Relaxed structures: Nb2RhAl3

One point defect at a time was put into Nb2RhAl3: Al vacancy; Nb-on-Al antisite; Rh vacancy. The perfect cell has 36 atoms. Its lattice was held, and the atoms relaxed.

Nb2RhAl3 (P63/mmc), relaxed in r2SCAN+D3(BJ)-ATM:
{"group": "P6_3/mmc", "cell": {"a": 5.187, "c": 7.864}, "sites": [["Al", "6h", 0.1696, 0.3391, 0.75], ["Nb", "4f", "1/3", "2/3", 0.0722], ["Rh", "2a", 0, 0, 0]]}

A neutral Al vacancy in Nb2RhAl3 (P63/mmc), 36-atom cell, relaxed in r2SCAN:
{"group": "C2", "cell": {"a": 15.608, "b": 9.011, "c": 9.449, "beta": 123.41}, "sites": [["Al", "2b", 0, 0.7476, 0.5], ["Al", "4c", 0.0808, 0.8146, 0.9996], ["Al", "4c", 0.0827, 0.5015, 0.5018], ["Al", "4c", 0.0839, 0.3383, 0.0001], ["Al", "4c", 0.0845, 0.003, 0.5009], ["Al", "4c", 0.1609, 0.2519, 0.4844], ["Al", "4c", 0.1648, 0.0834, 0.0024], ["Al", "4c", 0.2477, 0.003, 0.4995], ["Al", "4c", 0.2492, 0.3294, 0.0002], ["Nb", "4c", 0.0581, 0.0834, 0.1751], ["Nb", "4c", 0.0607, 0.2499, 0.6782], ["Nb", "4c", 0.11, 0.7497, 0.3266], ["Nb", "4c", 0.1102, 0.58, 0.8208], ["Nb", "4c", 0.2255, 0.7503, 0.678], ["Nb", "4c", 0.2305, 0.5805, 0.1799], ["Rh", "4c", 0.0805, 0.4377, 0.2418], ["Rh", "4c", 0.0813, 0.9149, 0.7509], ["Rh", "4c", 0.2484, 0.9114, 0.2518]]}

A neutral Al vacancy in Nb2RhAl3 (P63/mmc), 36-atom cell, relaxed in PBEsol:
{"group": "C2", "cell": {"a": 15.569, "b": 8.989, "c": 9.388, "beta": 123.56}, "sites": [["Al", "2a", 0, 0.914, 0], ["Al", "4c", 0.0804, 0.9774, 0.4995], ["Al", "4c", 0.0825, 0.6687, 0.0017], ["Al", "4c", 0.0841, 0.5059, 0.5001], ["Al", "4c", 0.0847, 0.1701, 0.001], ["Al", "4c", 0.1607, 0.4186, 0.9835], ["Al", "4c", 0.1644, 0.2504, 0.5026], ["Al", "4c", 0.2475, 0.1704, 0.9996], ["Al", "4c", 0.2491, 0.4957, 0.5002], ["Nb", "4c", 0.0578, 0.2494, 0.6745], ["Nb", "4c", 0.0604, 0.4168, 0.1776], ["Nb", "4c", 0.1102, 0.9169, 0.8274], ["Nb", "4c", 0.1107, 0.7467, 0.3214], ["Nb", "4c", 0.2254, 0.9174, 0.1776], ["Nb", "4c", 0.2305, 0.7475, 0.6794], ["Rh", "4c", 0.0804, 0.6053, 0.7415], ["Rh", "4c", 0.0813, 0.0817, 0.2512], ["Rh", "4c", 0.2482, 0.0778, 0.7515]]}

A neutral Al vacancy in Nb2RhAl3 (P63/mmc), 36-atom cell, relaxed in r2SCAN+D3(BJ)-ATM:
{"group": "C2", "cell": {"a": 15.56, "b": 8.983, "c": 9.42, "beta": 123.41}, "sites": [["Al", "2b", 0, 0.7475, 0.5], ["Al", "4c", 0.0807, 0.8143, 0.9997], ["Al", "4c", 0.0826, 0.5016, 0.5017], ["Al", "4c", 0.084, 0.338, 0.0001], ["Al", "4c", 0.0846, 0.0031, 0.501], ["Al", "4c", 0.1608, 0.2519, 0.484], ["Al", "4c", 0.1649, 0.0834, 0.0024], ["Al", "4c", 0.2477, 0.0031, 0.4995], ["Al", "4c", 0.2492, 0.3293, 0.0002], ["Nb", "4c", 0.0581, 0.0834, 0.1752], ["Nb", "4c", 0.0608, 0.2499, 0.6784], ["Nb", "4c", 0.1099, 0.7499, 0.3264], ["Nb", "4c", 0.1102, 0.58, 0.8207], ["Nb", "4c", 0.2256, 0.7503, 0.6781], ["Nb", "4c", 0.2305, 0.5805, 0.1799], ["Rh", "4c", 0.0803, 0.4383, 0.2412], ["Rh", "4c", 0.0812, 0.9148, 0.7509], ["Rh", "4c", 0.2484, 0.9113, 0.2518]]}

A neutral Nb-on-Al antisite in Nb2RhAl3 (P63/mmc), 36-atom cell, relaxed in r2SCAN:
{"group": "C2", "cell": {"a": 15.608, "b": 9.011, "c": 9.449, "beta": 123.41}, "sites": [["Al", "2b", 0, 0.7479, 0.5], ["Al", "4c", 0.0815, 0.5019, 0.4986], ["Al", "4c", 0.0822, 0.8364, 0.9998], ["Al", "4c", 0.084, 0.0022, 0.4983], ["Al", "4c", 0.0856, 0.324, 0.9996], ["Al", "4c", 0.1667, 0.0852, 0.9985], ["Al", "4c", 0.1682, 0.2464, 0.505], ["Al", "4c", 0.2484, 0.3312, 0.9993], ["Al", "4c", 0.2488, 0.0023, 0.5003], ["Nb", "2a", 0, 0.5837, 0], ["Nb", "4c", 0.0588, 0.2512, 0.6788], ["Nb", "4c", 0.0601, 0.0838, 0.1794], ["Nb", "4c", 0.1059, 0.7514, 0.3183], ["Nb", "4c", 0.1084, 0.5854, 0.8235], ["Nb", "4c", 0.2259, 0.5846, 0.1761], ["Nb", "4c", 0.2271, 0.7506, 0.6794], ["Rh", "4c", 0.0842, 0.9164, 0.7486], ["Rh", "4c", 0.0843, 0.4123, 0.252], ["Rh", "4c", 0.2491, 0.4189, 0.749]]}

A neutral Nb-on-Al antisite in Nb2RhAl3 (P63/mmc), 36-atom cell, relaxed in PBEsol:
{"group": "C2", "cell": {"a": 15.569, "b": 8.989, "c": 9.388, "beta": 123.56}, "sites": [["Al", "2a", 0, 0.9141, 0], ["Al", "4c", 0.0813, 0.6688, 0.9989], ["Al", "4c", 0.082, 0.0031, 0.4998], ["Al", "4c", 0.0842, 0.169, 0.9983], ["Al", "4c", 0.0856, 0.4912, 0.4996], ["Al", "4c", 0.1667, 0.2523, 0.4984], ["Al", "4c", 0.1683, 0.4125, 0.0052], ["Al", "4c", 0.2483, 0.4977, 0.4994], ["Al", "4c", 0.2485, 0.169, 0], ["Nb", "2b", 0, 0.751, 0.5], ["Nb", "4c", 0.0585, 0.4178, 0.1781], ["Nb", "4c", 0.0601, 0.2506, 0.6792], ["Nb", "4c", 0.1059, 0.9176, 0.8186], ["Nb", "4c", 0.1083, 0.752, 0.3237], ["Nb", "4c", 0.2255, 0.751, 0.6758], ["Nb", "4c", 0.2268, 0.9172, 0.1786], ["Rh", "4c", 0.0842, 0.0832, 0.2486], ["Rh", "4c", 0.0844, 0.5788, 0.7522], ["Rh", "4c", 0.2491, 0.5855, 0.2492]]}

A neutral Nb-on-Al antisite in Nb2RhAl3 (P63/mmc), 36-atom cell, relaxed in r2SCAN+D3(BJ)-ATM:
{"group": "C2", "cell": {"a": 15.56, "b": 8.983, "c": 9.42, "beta": 123.41}, "sites": [["Al", "2b", 0, 0.7479, 0.5], ["Al", "4c", 0.0814, 0.502, 0.4986], ["Al", "4c", 0.0822, 0.8365, 0.9998], ["Al", "4c", 0.084, 0.0023, 0.4983], ["Al", "4c", 0.0856, 0.3239, 0.9996], ["Al", "4c", 0.1667, 0.0852, 0.9985], ["Al", "4c", 0.1682, 0.2463, 0.505], ["Al", "4c", 0.2484, 0.3312, 0.9993], ["Al", "4c", 0.2488, 0.0024, 0.5003], ["Nb", "2a", 0, 0.5838, 0], ["Nb", "4c", 0.0588, 0.2512, 0.6789], ["Nb", "4c", 0.0601, 0.0837, 0.1795], ["Nb", "4c", 0.1059, 0.7514, 0.3183], ["Nb", "4c", 0.1084, 0.5854, 0.8233], ["Nb", "4c", 0.226, 0.5846, 0.1763], ["Nb", "4c", 0.2271, 0.7507, 0.6794], ["Rh", "4c", 0.0842, 0.9164, 0.7486], ["Rh", "4c", 0.0844, 0.4122, 0.252], ["Rh", "4c", 0.249, 0.4189, 0.7489]]}

A neutral Rh vacancy in Nb2RhAl3 (P63/mmc), 36-atom cell, relaxed in r2SCAN:
{"group": "R-3", "cell": {"a": 9.011, "c": 23.664}, "sites": [["Al", "18f", 0.0004, 0.8313, 0.9219], ["Al", "18f", 0.0015, 0.8309, 0.5831], ["Al", "18f", 0.0019, 0.1693, 0.7515], ["Nb", "18f", 0.0003, 0.339, 0.976], ["Nb", "18f", 0.001, 0.6707, 0.1426], ["Rh", "3b", 0, 0, 0.5], ["Rh", "6c", 0, 0, 0.1629], ["Rh", "6c", 0, 0, 0.3329]]}

A neutral Rh vacancy in Nb2RhAl3 (P63/mmc), 36-atom cell, relaxed in PBEsol:
{"group": "R-3", "cell": {"a": 8.989, "c": 23.47}, "sites": [["Al", "18f", 0.0004, 0.8316, 0.9229], ["Al", "18f", 0.0021, 0.8307, 0.5831], ["Al", "18f", 0.0024, 0.1699, 0.7518], ["Nb", "18f", 0.0003, 0.3405, 0.9758], ["Nb", "18f", 0.0008, 0.6702, 0.1423], ["Rh", "3b", 0, 0, 0.5], ["Rh", "6c", 0, 0, 0.1624], ["Rh", "6c", 0, 0, 0.3328]]}

A neutral Rh vacancy in Nb2RhAl3 (P63/mmc), 36-atom cell, relaxed in r2SCAN+D3(BJ)-ATM:
{"group": "R-3", "cell": {"a": 8.983, "c": 23.591}, "sites": [["Al", "18f", 0.0004, 0.169, 0.9221], ["Al", "18f", 0.0015, 0.1707, 0.5831], ["Al", "18f", 0.0019, 0.8325, 0.7515], ["Nb", "18f", 0.0003, 0.6614, 0.976], ["Nb", "18f", 0.001, 0.3303, 0.1426], ["Rh", "3b", 0, 0, 0.5], ["Rh", "6c", 0, 0, 0.1629], ["Rh", "6c", 0, 0, 0.3329]]}
